Relaxed structures: Y2Sc2InN5

In Y2Sc2InN5, every In atom was replaced by Al or Ga. Each began in the structure of Y2Sc2InN5, and the atoms and the lattice relaxed within its symmetry.

Y2Sc2AlN5 (R3m), relaxed in PBE (VASP):
{"group": "R3m", "cell": {"a": 3.263, "c": 39.654}, "sites": [["Al", "3a", 0, 0, 0.403], ["N", "3a", 0, 0, 0.0983], ["N", "3a", 0, 0, 0.302], ["N", "3a", 0, 0, 0.4967], ["N", "3a", 0, 0, 0.7084], ["N", "3a", 0, 0, 0.8952], ["Sc", "3a", 0, 0, 0.1957], ["Sc", "3a", 0, 0, 0.7971], ["Y", "3a", 0, 0, 0.0053], ["Y", "3a", 0, 0, 0.5983]]}

Y2Sc2GaN5 (R3m), held on the lattice of Y2Sc2InN5, relaxed in PBE (VASP):
{"group": "R3m", "cell": {"a": 3.349, "c": 40.473}, "sites": [["Ga", "3a", 0, 0, 0.4025], ["N", "3a", 0, 0, 0.1001], ["N", "3a", 0, 0, 0.3018], ["N", "3a", 0, 0, 0.4974], ["N", "3a", 0, 0, 0.7066], ["N", "3a", 0, 0, 0.8958], ["Sc", "3a", 0, 0, 0.1959], ["Sc", "3a", 0, 0, 0.7974], ["Y", "3a", 0, 0, 0.0043], ["Y", "3a", 0, 0, 0.598]]}
